Mg2BeCd2Te5 (R3m)

The starting structure is that of CdTe (F-43m), with 2/5 of the Cd replaced by Mg and 1/5 of the Cd replaced by Be in one ordered arrangement.

We optimised the atoms and lattice with plane-wave PBE in VASP, keeping the symmetry. We then ran r2SCAN+rVV10 (VASP) on the result. For comparison we relaxed it with the machine-learned potential PET-OMat-S.

Computing times, on virtual CPUs of a shared server
Method | k-points | One run
PBE (VASP) | 7×7×7 | 3.3 min on 1 CPU
r2SCAN+rVV10 (VASP) | 7×7×7 | 42 min on 2 CPUs
PET-OMat-S | n/a | under 1 s on 1 CPU
One run is the wall time to compute the 10-atom cell from scratch, at fixed geometry with those k-points, plus any analysis of its bands, orbitals and charges, which differs between methods.

Spin-orbit coupling is left out of the properties listed below, though the crystal holds Te.

{"space_group": "R3m (No. 160, hexagonal axes)", "abc_angstrom": [4.505, 4.505, 55.931], "angles": [90, 90, 120], "sites": [["Be", "3a", 0, 0, 0.001], ["Mg", "3a", 0, 0, 0.3961], ["Mg", "3a", 0, 0, 0.2012], ["Cd", "3a", 0, 0, 0.7993], ["Cd", "3a", 0, 0, 0.6045], ["Te", "3a", 0, 0, 0.0448], ["Te", "3a", 0, 0, 0.4462], ["Te", "3a", 0, 0, 0.8501], ["Te", "3a", 0, 0, 0.2513], ["Te", "3a", 0, 0, 0.6555]]}

Property | Method and value
Band gap (eV) | PBE gives 1.34, r2SCAN+rVV10 gives 1.81
Formation energy (eV/atom) | PBE gives −0.546, PET-OMat-S gives −0.555
Volume per atom (Å³) | PBE gives 32.77, PET-OMat-S gives 32.83
Bulk modulus (GPa) | PBE gives 37, PET-OMat-S gives 37
Harmonic-mean electron mass (m_e) | PBE gives 0.132
Harmonic-mean hole mass (m_e) | PBE gives 0.32

In PBE the gap is direct; the valence edge is mainly Te p; the conduction edge is mainly Te s and Cd s.

At 0 K, PBE finds no imaginary vibration at the zone centre.